Relaxed structures: AlGa5Se6

Biaxial strain was applied to a sheet of AlGa5Se6 in its plane. Positive strain is tensile. Only the atoms relaxed in the strained cells.

A sheet of AlGa5Se6, -1.5% biaxial strain in its plane, relaxed in PBE (GPAW):
12
Lattice="-5.632 -3.2517 0 5.632 -3.2517 0 0 0 17.8589" pbc="T T F"
Se -3.772 -2.178 6.476
Se 3.772 -2.178 6.476
Se 0 -2.148 6.476
Ga -1.877 -3.252 7.651
Ga 1.877 -3.252 7.651
Ga 0 0 7.76
Ga -1.877 -3.252 10.128
Ga 1.877 -3.252 10.128
Al 0 0 10.279
Se -3.746 -2.163 11.376
Se 0 -2.177 11.376
Se 3.746 -2.163 11.376

A sheet of AlGa5Se6, -0.75% biaxial strain in its plane, relaxed in PBE (GPAW):
12
Lattice="-5.6749 -3.2764 0 5.6749 -3.2764 0 0 0 17.8589" pbc="T T F"
Se -3.8 -2.194 6.489
Se 0 -2.165 6.489
Se 3.8 -2.194 6.489
Ga -1.892 -3.276 7.65
Ga 1.892 -3.276 7.65
Ga 0 0 7.761
Ga -1.892 -3.276 10.129
Ga 1.892 -3.276 10.129
Al 0 0 10.28
Se -3.776 -2.18 11.363
Se 0 -2.193 11.363
Se 3.776 -2.18 11.363

A sheet of AlGa5Se6, +0.75% biaxial strain in its plane, relaxed in PBE (GPAW):
12
Lattice="-5.7607 -3.3259 0 5.7607 -3.3259 0 0 0 17.8589" pbc="T T F"
Se -3.855 -2.225 6.514
Se 0 -2.201 6.514
Se 3.855 -2.225 6.514
Ga -1.92 -3.326 7.649
Ga 1.92 -3.326 7.649
Ga 0 0 7.761
Ga -1.92 -3.326 10.13
Ga 1.92 -3.326 10.13
Al 0 0 10.281
Se -3.836 -2.215 11.337
Se 0 -2.222 11.337
Se 3.836 -2.215 11.337

A sheet of AlGa5Se6, +1.5% biaxial strain in its plane, relaxed in PBE (GPAW):
12
Lattice="-5.8036 -3.3507 0 5.8036 -3.3507 0 0 0 17.8589" pbc="T T F"
Se -3.882 -2.241 6.527
Se 0 -2.219 6.527
Se 3.882 -2.241 6.527
Ga -1.935 -3.351 7.648
Ga 1.935 -3.351 7.648
Ga 0 0 7.762
Ga -1.935 -3.351 10.13
Ga 1.935 -3.351 10.13
Al 0 0 10.282
Se -3.866 -2.232 11.324
Se 0 -2.237 11.324
Se 3.866 -2.232 11.324
